Relaxed structures: Y4CuSeS2

In Y4CuSeS2, one Se atom in 4 was replaced by P, Cl or Te. All runs used one cell of 32 atoms, in which the atoms and the lattice relaxed.

Y4CuSeS2 (P2/m), relaxed in HSE06:
{"group": "P2/m", "cell": {"a": 6.902, "b": 3.918, "c": 6.945, "beta": 108.93}, "sites": [["Cu", "1a", 0, 0, 0], ["S", "1f", 0, 0.5, 0.5], ["S", "1g", 0.5, 0, 0.5], ["Se", "1e", 0.5, 0.5, 0], ["Y", "2m", 0.2411, 0, 0.7392], ["Y", "2n", 0.2467, 0.5, 0.2547]]}

Y4CuSeS2 (P2/m), relaxed in HISS:
{"group": "P2/m", "cell": {"a": 6.91, "b": 3.908, "c": 6.967, "beta": 108.82}, "sites": [["Cu", "1a", 0, 0, 0], ["S", "1f", 0, 0.5, 0.5], ["S", "1g", 0.5, 0, 0.5], ["Se", "1e", 0.5, 0.5, 0], ["Y", "2m", 0.2403, 0, 0.7405], ["Y", "2n", 0.2448, 0.5, 0.253]]}

P substituting for Se in Y4CuSeS2 (P2/m), 1 in 4, relaxed in r2SCAN:
{"group": "C2/m", "cell": {"a": 13.84, "b": 15.678, "c": 8.074, "beta": 125.37}, "sites": [["Cu", "8j", 0.2495, 0.3755, 0.9995], ["P", "2a", 0, 0, 0], ["S", "2c", 0, 0, 0.5], ["S", "2d", 0, 0.5, 0.5], ["S", "4h", 0, 0.2481, 0.5], ["S", "8j", 0.2494, 0.3745, 0.499], ["Se", "2b", 0, 0.5, 0], ["Se", "4g", 0, 0.2512, 0], ["Y", "4i", 0.246, 0, 0.7477], ["Y", "4i", 0.2484, 0, 0.2483], ["Y", "8j", 0.0005, 0.1216, 0.7497], ["Y", "8j", 0.0016, 0.3751, 0.7413], ["Y", "8j", 0.2457, 0.2496, 0.7496]]}

P substituting for Se in Y4CuSeS2 (P2/m), 1 in 4, relaxed in PBEsol:
{"group": "C2/m", "cell": {"a": 13.618, "b": 15.526, "c": 7.937, "beta": 125.31}, "sites": [["Cu", "8j", 0.2493, 0.3752, 0.9996], ["P", "2a", 0, 0, 0], ["S", "2c", 0, 0, 0.5], ["S", "2d", 0, 0.5, 0.5], ["S", "4h", 0, 0.2479, 0.5], ["S", "8j", 0.2498, 0.3746, 0.4998], ["Se", "2b", 0, 0.5, 0], ["Se", "4g", 0, 0.2511, 0], ["Y", "4i", 0.246, 0, 0.7421], ["Y", "4i", 0.249, 0, 0.253], ["Y", "8j", 0.002, 0.375, 0.2628], ["Y", "8j", 0.0023, 0.1218, 0.254], ["Y", "8j", 0.2457, 0.2497, 0.7436]]}

P substituting for Se in Y4CuSeS2 (P2/m), 1 in 4, relaxed in HSE06:
{"group": "C2/m", "cell": {"a": 13.745, "b": 15.687, "c": 8.024, "beta": 125.09}, "sites": [["Cu", "8j", 0.2495, 0.376, 0.9995], ["P", "2a", 0, 0, 0], ["S", "2c", 0, 0, 0.5], ["S", "2d", 0, 0.5, 0.5], ["S", "4h", 0, 0.248, 0.5], ["S", "8j", 0.2496, 0.3743, 0.4995], ["Se", "2b", 0, 0.5, 0], ["Se", "4g", 0, 0.2513, 0], ["Y", "4i", 0.2456, 0, 0.7418], ["Y", "4i", 0.2489, 0, 0.2529], ["Y", "8j", 0.0012, 0.3753, 0.2621], ["Y", "8j", 0.0018, 0.1216, 0.2529], ["Y", "8j", 0.2453, 0.2496, 0.7449]]}

P substituting for Se in Y4CuSeS2 (P2/m), 1 in 4, relaxed in HISS:
{"group": "C2/m", "cell": {"a": 13.746, "b": 15.662, "c": 8.045, "beta": 125.0}, "sites": [["Cu", "8j", 0.2496, 0.376, 0.9995], ["P", "2a", 0, 0, 0], ["S", "2c", 0, 0, 0.5], ["S", "2d", 0, 0.5, 0.5], ["S", "4h", 0, 0.2481, 0.5], ["S", "8j", 0.2495, 0.3743, 0.4992], ["Se", "2b", 0, 0.5, 0], ["Se", "4g", 0, 0.2514, 0], ["Y", "4i", 0.2454, 0, 0.7431], ["Y", "4i", 0.249, 0, 0.2517], ["Y", "8j", 0.0001, 0.3753, 0.2609], ["Y", "8j", 0.001, 0.1216, 0.2519], ["Y", "8j", 0.2451, 0.2496, 0.7463]]}

Cl substituting for Se in Y4CuSeS2 (P2/m), 1 in 4, relaxed in r2SCAN:
{"group": "C2/m", "cell": {"a": 13.901, "b": 15.556, "c": 8.122, "beta": 125.67}, "sites": [["Cl", "2d", 0, 0.5, 0.5], ["Cu", "8j", 0.2491, 0.3757, 0.9976], ["S", "2a", 0, 0, 0], ["S", "2b", 0, 0.5, 0], ["S", "4g", 0, 0.2499, 0], ["S", "8j", 0.2492, 0.3756, 0.5001], ["Se", "2c", 0, 0, 0.5], ["Se", "4h", 0, 0.2523, 0.5], ["Y", "4i", 0.2445, 0, 0.2383], ["Y", "4i", 0.2464, 0.5, 0.2412], ["Y", "8j", 0.0016, 0.1258, 0.7604], ["Y", "8j", 0.0028, 0.3746, 0.7673], ["Y", "8j", 0.247, 0.2497, 0.2426]]}

Cl substituting for Se in Y4CuSeS2 (P2/m), 1 in 4, relaxed in PBEsol:
{"group": "C2/m", "cell": {"a": 13.652, "b": 15.412, "c": 7.974, "beta": 125.51}, "sites": [["Cl", "2a", 0, 0, 0], ["Cu", "8j", 0.2491, 0.124, 0.0007], ["S", "2c", 0, 0, 0.5], ["S", "2d", 0, 0.5, 0.5], ["S", "4h", 0, 0.2496, 0.5], ["S", "8j", 0.2496, 0.1247, 0.4991], ["Se", "2b", 0, 0.5, 0], ["Se", "4g", 0, 0.2477, 0], ["Y", "4i", 0.2453, 0.5, 0.7443], ["Y", "4i", 0.2461, 0, 0.7448], ["Y", "8j", 0.0012, 0.1247, 0.2651], ["Y", "8j", 0.0019, 0.3741, 0.2614], ["Y", "8j", 0.2466, 0.2501, 0.7452]]}

Cl substituting for Se in Y4CuSeS2 (P2/m), 1 in 4, relaxed in HSE06:
{"group": "C2/m", "cell": {"a": 13.834, "b": 15.564, "c": 8.076, "beta": 125.53}, "sites": [["Cl", "2a", 0, 0, 0], ["Cu", "8j", 0.2493, 0.1245, 0.0006], ["S", "2c", 0, 0, 0.5], ["S", "2d", 0, 0.5, 0.5], ["S", "4h", 0, 0.2502, 0.5], ["S", "8j", 0.2494, 0.1243, 0.4985], ["Se", "2b", 0, 0.5, 0], ["Se", "4g", 0, 0.2474, 0], ["Y", "4i", 0.2439, 0.5, 0.7461], ["Y", "4i", 0.246, 0, 0.7473], ["Y", "8j", 0.0004, 0.1253, 0.7348], ["Y", "8j", 0.0008, 0.374, 0.2599], ["Y", "8j", 0.2466, 0.2503, 0.7464]]}

Cl substituting for Se in Y4CuSeS2 (P2/m), 1 in 4, relaxed in HISS:
{"group": "C2/m", "cell": {"a": 13.86, "b": 15.531, "c": 8.101, "beta": 125.55}, "sites": [["Cl", "2a", 0, 0, 0], ["Cu", "8j", 0.2492, 0.1245, 0.0005], ["S", "2c", 0, 0, 0.5], ["S", "2d", 0, 0.5, 0.5], ["S", "4h", 0, 0.2502, 0.5], ["S", "8j", 0.2493, 0.1243, 0.4984], ["Se", "2b", 0, 0.5, 0], ["Se", "4g", 0, 0.2475, 0], ["Y", "4i", 0.2439, 0.5, 0.748], ["Y", "4i", 0.246, 0, 0.7493], ["Y", "8j", 0.0002, 0.3741, 0.7414], ["Y", "8j", 0.0015, 0.1253, 0.7367], ["Y", "8j", 0.2466, 0.2504, 0.7482]]}

Te substituting for Se in Y4CuSeS2 (P2/m), 1 in 4, relaxed in r2SCAN:
{"group": "C2/m", "cell": {"a": 13.946, "b": 15.704, "c": 8.162, "beta": 125.5}, "sites": [["Cu", "8j", 0.2491, 0.1252, 0.9982], ["S", "2c", 0, 0, 0.5], ["S", "2d", 0, 0.5, 0.5], ["S", "4h", 0, 0.2542, 0.5], ["S", "8j", 0.2484, 0.3746, 0.4971], ["Se", "2b", 0, 0.5, 0], ["Se", "4g", 0, 0.2506, 0], ["Te", "2a", 0, 0, 0], ["Y", "4i", 0.2395, 0.5, 0.7419], ["Y", "4i", 0.2458, 0, 0.7495], ["Y", "8j", 0.0005, 0.1298, 0.7323], ["Y", "8j", 0.0026, 0.3759, 0.7446], ["Y", "8j", 0.2467, 0.2504, 0.7506]]}

Te substituting for Se in Y4CuSeS2 (P2/m), 1 in 4, relaxed in PBEsol:
{"group": "C2/m", "cell": {"a": 13.69, "b": 15.548, "c": 8.023, "beta": 125.26}, "sites": [["Cu", "8j", 0.2486, 0.1245, 0.9982], ["S", "2c", 0, 0, 0.5], ["S", "2d", 0, 0.5, 0.5], ["S", "4h", 0, 0.2546, 0.5], ["S", "8j", 0.2485, 0.3745, 0.4967], ["Se", "2b", 0, 0.5, 0], ["Se", "4g", 0, 0.2502, 0], ["Te", "2a", 0, 0, 0], ["Y", "4i", 0.2392, 0.5, 0.7339], ["Y", "4i", 0.2457, 0, 0.7435], ["Y", "8j", 0.0009, 0.376, 0.2595], ["Y", "8j", 0.0035, 0.1299, 0.2731], ["Y", "8j", 0.2465, 0.2506, 0.7448]]}

Te substituting for Se in Y4CuSeS2 (P2/m), 1 in 4, relaxed in HSE06:
{"group": "C2/m", "cell": {"a": 13.823, "b": 15.696, "c": 8.125, "beta": 125.11}, "sites": [["Cu", "8j", 0.2485, 0.1247, 0.9981], ["S", "2c", 0, 0, 0.5], ["S", "2d", 0, 0.5, 0.5], ["S", "4h", 0, 0.2544, 0.5], ["S", "8j", 0.2483, 0.3746, 0.4967], ["Se", "2b", 0, 0.5, 0], ["Se", "4g", 0, 0.2507, 0], ["Te", "2a", 0, 0, 0], ["Y", "4i", 0.239, 0.5, 0.735], ["Y", "4i", 0.2452, 0, 0.7441], ["Y", "8j", 0.0002, 0.3761, 0.7413], ["Y", "8j", 0.0025, 0.13, 0.2717], ["Y", "8j", 0.2461, 0.2504, 0.7453]]}

Te substituting for Se in Y4CuSeS2 (P2/m), 1 in 4, relaxed in HISS:
{"group": "C2/m", "cell": {"a": 13.832, "b": 15.661, "c": 8.155, "beta": 125.07}, "sites": [["Cu", "8j", 0.2484, 0.1246, 0.9981], ["S", "2c", 0, 0, 0.5], ["S", "2d", 0, 0.5, 0.5], ["S", "4h", 0, 0.2543, 0.5], ["S", "8j", 0.2483, 0.3745, 0.4967], ["Se", "2b", 0, 0.5, 0], ["Se", "4g", 0, 0.2508, 0], ["Te", "2a", 0, 0, 0], ["Y", "4i", 0.2388, 0.5, 0.7365], ["Y", "4i", 0.2449, 0, 0.7452], ["Y", "8j", 0.0013, 0.1299, 0.27], ["Y", "8j", 0.0014, 0.3761, 0.7428], ["Y", "8j", 0.2459, 0.2503, 0.7471]]}
